Computed properties of Zr3Se4TeS (Cm)

Zr3Se4TeS was modelled from Pt3Se4Te2 (C2/m; itself made from PtSe2 by substitution) by replacing 50% of the Te by S in an ordered pattern, then replacing Pt by Zr.

The geometry is from r2SCAN+rVV10 (our DFT code, 500 eV cutoff) under symmetry constraints. Single-point runs followed with the hybrid HSE06 (VASP). Values from rVV10 (our DFT code) follow a separate relaxation.

Computing times, on virtual CPUs of a shared AMD EPYC server
Method | k-points | One run
r2SCAN+rVV10 (our DFT code) | 6×6×6 | 70 s on 2 CPUs
rVV10 (our DFT code) | 6×6×6 | 1.9 min on 1 CPU
HSE06 (VASP) | 3×3×4 | not given
N12-SX (VASP) | 3×3×4 | not given
One run is the wall time to compute the 9-atom cell from scratch, at fixed geometry with those k-points, plus any analysis of its bands, orbitals and charges, which differs between methods.

Spin-orbit coupling is left out of the properties listed below, though the crystal holds Te. The formation energy's elemental references include the S8 molecule.

The crystal is monoclinic (Cm). Its primitive cell in extended XYZ format, in Å:
9
Lattice="3.2931 -5.7055 0.0388 3.2931 5.7055 0.0388 0.0475 0 6.3188" pbc="T T T"
Se 2.251 -3.822 4.741
Se 4.367 -3.791 1.573
Se 2.251 3.822 4.741
Se 4.367 3.791 1.573
S 2.284 0 4.92
Te 4.384 0 1.846
Zr 3.312 -1.909 6.29
Zr 3.312 1.909 6.29
Zr 0.103 0 6.25

Zr has 1 S at 2.55 to 2.56, 4 Se at 2.68 to 2.71 and 1 Te at 2.90 to 2.91 Å.

At 0 K, r2SCAN+rVV10 finds no imaginary vibration at the zone centre.

Property | r2SCAN+rVV10 | HSE06 | rVV10
Band gap (eV) | 0.49 | 0.84 | 0.20
Formation energy (eV/atom) | −1.533 | n/a | −1.294
Volume per atom (Å³) | 26.38 | n/a | 26.75
Harmonic-mean hole mass (m_e) | 0.28 | n/a | n/a
Highest TO phonon at Γ (cm⁻¹) | 293 | n/a | 279

In r2SCAN+rVV10 the gap is indirect; the valence edge is mainly Se p and Te p; the conduction edge is mainly Zr d.